Relaxed structures from a DFT study of interstitial F in HfS2 (P-3m1)

They can include metastable forms and reference structures, such as a clean host or a free molecule. Learned potentials proposed many of the starting structures, and made any amorphous part.

A periodic cell (FHf18S36, net moment 1 μB), relaxed in HSE06:
55
Lattice="10.8913 0 0 5.4457 9.4321 0 0 0 11.7602" pbc="T T T"
Hf 2.003 3.22 0.022
Hf 10.884 6.34 0.006
Hf 14.574 6.399 0.002
Hf 10.801 0.286 0.273
F 11.768 1.936 1.26
S 9.01 5.305 1.321
S 3.804 2.16 1.416
S 5.476 5.295 1.403
S 12.712 5.274 1.425
S 10.902 8.44 1.381
S 7.294 2.022 1.455
S 14.421 8.396 1.458
S 7.289 8.482 1.452
S 9.377 2.127 1.733
S 1.815 0.96 4.485
S 5.484 0.956 4.481
S 3.645 4.12 4.454
S 7.296 4.104 4.466
S 10.903 4.102 4.465
S 5.461 7.282 4.474
S 9.1 7.264 4.453
S 12.727 7.276 4.469
S 9.092 0.937 4.561
Hf 1.839 3.067 5.893
Hf 5.459 3.068 5.882
Hf 9.1 3.063 5.934
Hf 3.647 6.213 5.885
Hf 7.28 6.215 5.873
Hf 10.918 6.209 5.876
Hf 9.093 9.357 5.895
Hf 5.468 9.344 5.967
Hf 12.718 9.336 5.96
S 3.651 2.021 7.321
S 7.262 2.032 7.343
S 5.465 5.168 7.305
S 9.098 5.179 7.321
S 12.725 5.162 7.318
S 7.302 8.289 7.342
S 10.888 8.289 7.341
S 10.929 2.032 7.355
S 14.541 8.274 7.367
S 7.144 4.405 10.152
S 5.476 1.136 10.251
S 9.115 1.111 10.311
S 10.984 4.211 10.339
S 3.665 4.264 10.27
S 12.707 7.316 10.262
S 9.089 7.427 10.295
S 1.779 1.118 10.375
S 5.397 7.601 10.418
Hf 8.964 3.382 11.413
Hf 12.67 9.396 11.602
Hf 3.638 0.078 11.706
Hf 5.474 3.263 11.664
Hf 7.215 6.484 11.727

A periodic cell (FHf18S36, charge -1), relaxed in HSE06:
55
Lattice="10.8913 0 0 5.4457 9.4321 0 0 0 11.7602" pbc="T T T"
Hf 0.005 0.005 0.772
S 3.657 2.117 1.407
S 7.245 2.119 1.401
S 5.455 5.22 1.401
S 9.089 5.248 1.389
S 12.698 5.25 1.398
S 10.896 8.371 1.403
S 10.898 2.394 1.535
S 7.519 8.243 1.533
S 14.272 8.239 1.532
F 0.002 0.001 2.935
S 2.068 1.197 4.338
S 8.823 1.193 4.339
S 5.442 7.043 4.34
S 5.443 1.061 4.47
S 3.641 4.184 4.475
S 7.252 4.188 4.491
S 10.889 4.215 4.473
S 9.099 7.32 4.472
S 12.684 7.322 4.466
Hf 0.001 0 5.102
Hf 5.436 3.136 5.91
Hf 9.077 3.143 5.918
Hf 12.704 3.153 5.91
Hf 7.26 6.294 5.917
Hf 10.892 6.283 5.895
Hf 14.512 6.295 5.907
Hf 9.08 9.424 5.903
Hf 12.706 9.421 5.901
S 10.896 1.889 7.051
S 7.084 8.494 7.053
S 14.693 8.485 7.061
S 7.264 2.088 7.348
S 5.442 5.246 7.347
S 9.075 5.24 7.342
S 12.711 5.237 7.342
S 10.89 8.388 7.335
S 3.62 2.089 7.353
S 5.449 1.051 10.295
S 3.629 4.195 10.291
S 7.266 4.195 10.291
S 10.9 4.19 10.283
S 9.077 7.35 10.286
S 12.72 7.346 10.284
S 9.255 0.945 10.584
S 1.648 0.95 10.571
S 5.446 7.545 10.585
Hf 3.636 0.018 11.732
Hf 7.257 0.015 11.73
Hf 1.827 3.14 11.726
Hf 9.084 3.148 11.718
Hf 5.45 3.153 11.738
Hf 3.637 6.279 11.724
Hf 7.268 6.29 11.716
Hf 10.901 6.295 11.724

A periodic cell (FHf18S36, charge +1), relaxed in DD-RSH-CAM:
55
Lattice="10.8913 0 0 5.4457 9.4321 0 0 0 11.7602" pbc="T T T"
Hf 10.877 6.36 0.019
Hf 14.563 6.41 0.022
Hf 10.805 0.288 0.295
F 11.716 1.984 1.19
S 9.014 5.316 1.312
S 7.306 2.018 1.448
S 3.793 2.175 1.4
S 5.468 5.309 1.408
S 12.702 5.28 1.425
S 10.915 8.472 1.363
S 14.396 8.422 1.451
S 7.299 8.513 1.464
S 9.326 2.153 1.772
S 9.107 7.252 4.446
S 1.821 0.946 4.479
S 5.492 0.939 4.479
S 3.653 4.105 4.453
S 7.307 4.089 4.462
S 10.909 4.085 4.463
S 5.472 7.271 4.473
S 12.736 7.266 4.472
S 9.104 0.921 4.565
Hf 1.845 3.049 5.894
Hf 5.47 3.053 5.881
Hf 9.108 3.051 5.941
Hf 3.66 6.2 5.888
Hf 7.293 6.201 5.874
Hf 10.922 6.194 5.874
Hf 9.097 9.343 5.893
Hf 5.483 9.331 5.976
Hf 12.727 9.326 5.971
S 3.662 2.007 7.326
S 12.733 5.148 7.321
S 5.478 5.152 7.313
S 9.106 5.167 7.332
S 10.892 8.274 7.347
S 7.27 2.022 7.357
S 10.936 2.02 7.366
S 7.314 8.271 7.352
S 14.552 8.261 7.378
S 7.132 4.396 10.179
S 9.145 1.116 10.311
S 5.467 1.158 10.263
S 10.975 4.213 10.322
S 3.659 4.282 10.27
S 12.711 7.307 10.26
S 9.084 7.42 10.289
S 1.759 1.116 10.356
S 5.397 7.614 10.441
Hf 8.964 3.384 11.41
Hf 12.675 9.401 11.557
Hf 3.624 0.093 11.68
Hf 5.436 3.3 11.656
Hf 7.22 6.511 11.744
Hf 1.959 3.234 11.75

A periodic cell (FHf18S36, net moment 1 μB), relaxed in DD-RSH-CAM:
55
Lattice="10.8913 0 0 5.4457 9.4321 0 0 0 11.7602" pbc="T T T"
Hf 1.994 3.216 0.028
Hf 10.885 6.341 0.007
Hf 14.573 6.398 0.005
Hf 10.807 0.287 0.277
F 11.763 1.931 1.244
S 9.011 5.302 1.322
S 3.801 2.158 1.421
S 5.476 5.294 1.409
S 12.71 5.273 1.432
S 10.905 8.441 1.386
S 7.3 2.022 1.46
S 14.422 8.397 1.464
S 7.294 8.482 1.458
S 9.377 2.129 1.732
S 3.645 4.119 4.449
S 9.099 7.264 4.448
S 1.814 0.96 4.48
S 5.483 0.956 4.476
S 7.297 4.104 4.461
S 10.901 4.101 4.461
S 5.462 7.283 4.47
S 12.726 7.278 4.467
S 9.092 0.938 4.557
Hf 1.838 3.067 5.892
Hf 5.46 3.068 5.881
Hf 9.099 3.063 5.934
Hf 3.648 6.212 5.885
Hf 7.281 6.214 5.872
Hf 10.916 6.208 5.875
Hf 9.093 9.357 5.893
Hf 5.468 9.345 5.968
Hf 12.718 9.339 5.962
S 3.652 2.021 7.323
S 7.262 2.034 7.349
S 5.466 5.166 7.308
S 9.098 5.179 7.325
S 12.724 5.162 7.32
S 7.303 8.289 7.345
S 10.888 8.289 7.344
S 10.928 2.033 7.359
S 14.54 8.274 7.37
S 7.138 4.407 10.149
S 5.477 1.139 10.248
S 9.12 1.108 10.308
S 10.987 4.214 10.332
S 3.659 4.261 10.272
S 12.707 7.315 10.259
S 9.089 7.425 10.292
S 1.78 1.116 10.37
S 5.396 7.603 10.417
Hf 8.964 3.383 11.407
Hf 12.672 9.397 11.601
Hf 3.64 0.077 11.706
Hf 5.471 3.264 11.666
Hf 7.214 6.484 11.728

A periodic cell (FHf18S36, charge -1), relaxed in DD-RSH-CAM:
55
Lattice="10.8913 0 0 5.4457 9.4321 0 0 0 11.7602" pbc="T T T"
Hf 0.005 0.005 0.783
S 3.657 2.117 1.41
S 7.246 2.12 1.403
S 5.455 5.221 1.404
S 9.089 5.249 1.394
S 12.698 5.25 1.404
S 10.896 8.37 1.408
S 10.898 2.396 1.542
S 7.521 8.241 1.541
S 14.27 8.238 1.54
F 0.002 0.001 2.935
S 2.069 1.198 4.33
S 8.822 1.194 4.331
S 5.442 7.041 4.333
S 5.443 1.062 4.465
S 3.642 4.184 4.47
S 7.252 4.188 4.486
S 10.889 4.215 4.469
S 9.098 7.319 4.469
S 12.684 7.322 4.462
Hf 0.001 0 5.092
Hf 5.436 3.137 5.91
Hf 9.077 3.142 5.918
Hf 12.704 3.152 5.909
Hf 7.259 6.294 5.917
Hf 10.892 6.283 5.896
Hf 14.512 6.295 5.907
Hf 9.079 9.424 5.902
Hf 12.707 9.422 5.901
S 10.896 1.884 7.052
S 7.08 8.497 7.053
S 14.697 8.488 7.061
S 9.075 5.239 7.346
S 12.712 5.236 7.346
S 10.89 8.389 7.339
S 3.62 2.089 7.357
S 7.264 2.088 7.353
S 5.441 5.245 7.352
S 5.449 1.049 10.291
S 3.628 4.197 10.285
S 7.268 4.195 10.287
S 10.901 4.191 10.277
S 9.079 7.35 10.281
S 12.718 7.345 10.28
S 1.643 0.948 10.571
S 9.26 0.942 10.584
S 5.446 7.551 10.585
Hf 3.635 0.016 11.732
Hf 7.258 0.014 11.731
Hf 1.826 3.14 11.725
Hf 9.086 3.148 11.718
Hf 5.45 3.153 11.736
Hf 3.637 6.28 11.724
Hf 7.269 6.292 11.716
Hf 10.901 6.294 11.724
